Relaxed structures: CdZn3Sn2O8

One point defect at a time was put into CdZn3Sn2O8: O vacancy (next to 1 Cd, 1 Sn and 2 Zn); Cd-on-Sn antisite; Sn interstitial. The perfect cell has 28 atoms. Its lattice was held, and the atoms relaxed.

A neutral O vacancy (next to 1 Cd, 1 Sn and 2 Zn) in CdZn3Sn2O8 (Imm2), 28-atom cell, relaxed in PBEsol (VASP):
27
Lattice="0 6.1067 0 6.3338 0 0 0 0 -8.8808" pbc="T T T"
Cd 2.875 3.053 -8.469
O 1.435 0 -7.888
O 4.797 0 -7.932
Zn 6.223 1.459 -7.77
Zn 6.223 4.648 -7.77
O 4.999 3.053 -7.604
Zn 3.157 0 -6.763
Sn 1.704 3.053 -5.757
O 0.074 1.674 -5.708
O 0.074 4.432 -5.708
O 3.291 1.598 -5.514
Sn 4.838 3.053 -5.528
O 3.291 4.509 -5.514
Cd 0.002 0 -4.301
O 1.702 3.053 -3.616
O 4.709 3.053 -3.476
Zn 3.149 1.556 -3.324
Zn 3.149 4.551 -3.324
O 1.786 0 -3.117
O 4.534 0 -3.127
Zn 0.059 3.053 -2.397
Sn 1.583 0 -1.089
Sn 4.709 0 -1.115
O 0 1.421 -1.08
O 3.136 1.409 -1.112
O 0 4.686 -1.08
O 3.136 4.697 -1.112

A neutral Cd-on-Sn antisite in CdZn3Sn2O8 (Imm2), 28-atom cell, spin-polarized, relaxed in PBEsol (VASP):
28
Lattice="0 6.1067 0 6.3338 0 0 0 0 -8.8808" pbc="T T T"
Cd 3.204 3.053 -8.719
O 1.45 0 -7.931
O 4.846 0 -7.904
Zn 0.016 1.507 -7.736
O 5.061 3.053 -7.715
Zn 0.016 4.599 -7.736
O 1.387 3.053 -7.631
Zn 3.122 0 -6.74
O 0.107 1.635 -5.669
O 0.107 4.472 -5.669
Sn 1.591 3.053 -5.55
O 3.059 1.575 -5.518
Cd 4.749 3.053 -5.531
O 3.059 4.532 -5.518
Cd 0.004 0 -4.306
O 1.679 3.053 -3.44
Zn 3.166 1.54 -3.341
O 4.573 3.053 -3.309
Zn 3.166 4.566 -3.341
O 1.816 0 -3.148
O 4.536 0 -3.15
Zn 6.312 3.053 -2.348
O 3.161 1.357 -1.175
O 3.161 4.749 -1.175
Sn 1.581 0 -1.115
Sn 4.746 0 -1.099
O 0 1.401 -1.129
O 0 4.706 -1.129

A neutral Sn interstitial in CdZn3Sn2O8 (Imm2), 28-atom cell, relaxed in PBEsol (VASP):
29
Lattice="0 6.1067 0 6.3338 0 0 0 0 -8.8808" pbc="T T T"
Cd 3.48 2.843 -8.629
O 4.783 1.088 -8.038
Zn 0.349 1.45 -7.997
Zn 0.349 4.235 -7.997
O 4.783 4.598 -8.038
O 1.455 5.896 -7.993
O 1.569 2.843 -7.544
Sn 4.642 5.896 -6.361
Zn 1.829 5.896 -5.99
O 0.336 1.228 -5.672
O 0.336 4.458 -5.672
Sn 4.747 2.843 -5.583
O 3.023 1.361 -5.39
Sn 1.573 2.843 -5.416
O 3.023 4.324 -5.39
Cd 6.259 5.896 -3.946
O 4.7 2.843 -3.476
O 1.685 2.843 -3.377
Zn 3.211 1.371 -3.225
Zn 3.211 4.314 -3.225
O 1.868 5.896 -3.21
O 4.494 5.896 -2.937
Zn 0.011 2.843 -2.363
O 0.066 1.185 -1.206
O 3.12 1.193 -1.17
O 0.066 4.5 -1.206
O 3.12 4.492 -1.17
Sn 1.624 5.896 -1.204
Sn 4.713 5.896 -0.894
